Orthorhombic GdCrB3C from first principles

The starting structure is that of CeCrB4 (Pbam), with Ce replaced by Gd, and the B on one of its sites replaced by C.

VASP relaxed the atoms and the lattice in PBE+U, with PBE PAW potentials (B, C, Cr_pv, Gd), a 520 eV cutoff, Gaussian smearing of 0.1 eV, U = 6 eV on Gd f and 5×3×8 k-points along the computed cell's own vectors. The spins are collinear and spin–orbit coupling is left out, so no moment has an orbital part. An atom's moment is the part within a sphere round it, so the atoms' moments needn't add up to the cell's. In a test, a search of spin orders like the one below ended with antiparallel spins for three in four known antiferromagnets, and with parallel ones for seven in eight ferromagnets.

Computing times, on virtual CPUs of a shared server
Method | k-points | Work | Runs | Total CPU time
PBE+U (VASP) | 5×3×8 | 1 cell of 24 atoms, relaxed | 6 | 18 h
A total includes any relaxation, mostly from another method's geometry, and further runs for band edges, spin states, other properties or references, whose cells and meshes can differ.

The PBE+U formation energy is against the pure elements, each relaxed by the same method, and has no fitted corrections. In a test on known compounds, such values lay typically 0.05 eV per atom from measured enthalpies, and over 0.18 in one case of ten. It doesn't show whether the crystal is stable against other compounds.

Property | Method and value
Net spin moment of the 24-atom cell | PBE+U gives 0.00 μB
Formation energy | PBE+U gives −0.406 eV/atom
Volume | PBE+U gives 9.56 Å³ per atom

In PBE+U the state given has antiparallel spins that cancel, and no gap or one of under 0.1 eV. Its spins started with sizes of 7 μB on Gd. The crystal was first relaxed from a start with the spin of Gd opposed to those of the 3d metals, and two other patterns of signs were then tried at that geometry. The lower lay 2 meV per atom of Gd below the first state, so it was relaxed in its turn and is the one given. The first had parallel spins, with a net moment of 27.71 μB for this cell. So small a difference leaves the true order open. The relaxation kept the symmetry of the atoms and their starting spins. Any distortions of under 0.02 Å were then averaged out.

The crystal is orthorhombic (Pbam). Its 24-atom cell in fractional coordinates:
a, b, c = 5.804, 11.04, 3.58 Å; α, β, γ = 90°, 90°, 90°
B 0.7758 0.1864 0.5
B 0.2242 0.8136 0.5
B 0.2758 0.3136 0.5
B 0.7242 0.6864 0.5
B 0.8586 0.0321 0.5
B 0.1414 0.9679 0.5
B 0.3586 0.4679 0.5
B 0.6414 0.5321 0.5
B 0.8902 0.4496 0.5
B 0.1098 0.5504 0.5
B 0.3902 0.0504 0.5
B 0.6098 0.9496 0.5
C 0.9715 0.3085 0.5
C 0.0285 0.6915 0.5
C 0.4715 0.1915 0.5
C 0.5285 0.8085 0.5
Cr 0.6243 0.0829 0
Cr 0.3757 0.9171 0
Cr 0.1243 0.4171 0
Cr 0.8757 0.5829 0
Gd 0.619 0.3494 0
Gd 0.381 0.6506 0
Gd 0.119 0.1506 0
Gd 0.881 0.8494 0

Spin moments in μB, in the same order of atoms:
PBE+U: 0.00 0.00 0.00 0.00 0.00 0.00 0.00 0.00 0.00 0.00 0.00 0.00 0.00 0.00 0.00 0.00 −0.04 0.04 0.04 −0.04 6.86 −6.86 −6.86 6.86